Relaxed structures: Na2AuBi

In Na2AuBi, every Na atom was replaced by Li, Rb or Cs. Each began in the structure of Na2AuBi, and the atoms and the lattice relaxed within its symmetry.

Na2AuBi (Cmcm), relaxed in PBEsol (VASP):
{"group": "Cmcm", "cell": {"a": 9.457, "b": 7.588, "c": 5.825}, "sites": [["Au", "4a", 0, 0, 0], ["Bi", "4c", 0, 0.31, 0.75], ["Na", "8g", 0.1799, 0.3221, 0.25]]}

Na2AuBi (Cmcm), relaxed in WC (SIESTA):
{"group": "Cmcm", "cell": {"a": 9.39, "b": 7.622, "c": 5.849}, "sites": [["Au", "4a", 0, 0, 0], ["Bi", "4c", 0, 0.3163, 0.75], ["Na", "8g", 0.1826, 0.3227, 0.25]]}

Li2AuBi (Cmcm), relaxed in PBEsol (VASP):
{"group": "Cmcm", "cell": {"a": 8.263, "b": 7.153, "c": 5.497}, "sites": [["Au", "4a", 0, 0, 0], ["Bi", "4c", 0, 0.3396, 0.75], ["Li", "8g", 0.1797, 0.3023, 0.25]]}

Li2AuBi (Cmcm), relaxed in r2SCAN (VASP):
{"group": "Cmcm", "cell": {"a": 8.317, "b": 7.238, "c": 5.604}, "sites": [["Au", "4a", 0, 0, 0], ["Bi", "4c", 0, 0.3331, 0.75], ["Li", "8g", 0.178, 0.3044, 0.25]]}

Li2AuBi (Cmcm), relaxed in WC (SIESTA):
{"group": "Cmcm", "cell": {"a": 8.255, "b": 7.176, "c": 5.578}, "sites": [["Au", "4a", 0, 0, 0], ["Bi", "4c", 0, 0.3444, 0.75], ["Li", "8g", 0.1814, 0.2983, 0.25]]}

Rb2AuBi (Cmcm), relaxed in PBEsol (VASP):
{"group": "Cmcm", "cell": {"a": 11.14, "b": 7.9, "c": 6.942}, "sites": [["Au", "4a", 0, 0, 0], ["Bi", "4c", 0, 0.2667, 0.75], ["Rb", "8g", 0.1677, 0.3152, 0.25]]}

Rb2AuBi (Cmcm), relaxed in WC (SIESTA):
{"group": "Cmcm", "cell": {"a": 11.023, "b": 8.075, "c": 6.723}, "sites": [["Au", "4a", 0, 0, 0], ["Bi", "4c", 0, 0.2747, 0.75], ["Rb", "8g", 0.1716, 0.3235, 0.25]]}

Cs2AuBi (Cmcm), relaxed in PBEsol (VASP):
{"group": "Cmcm", "cell": {"a": 11.736, "b": 7.916, "c": 7.281}, "sites": [["Au", "4a", 0, 0, 0], ["Bi", "4c", 0, 0.2571, 0.75], ["Cs", "8g", 0.1655, 0.3085, 0.25]]}

Cs2AuBi (Cmcm), relaxed in WC (SIESTA):
{"group": "Cmcm", "cell": {"a": 11.595, "b": 8.038, "c": 7.063}, "sites": [["Au", "4a", 0, 0, 0], ["Bi", "4c", 0, 0.2672, 0.75], ["Cs", "8g", 0.1681, 0.3124, 0.25]]}
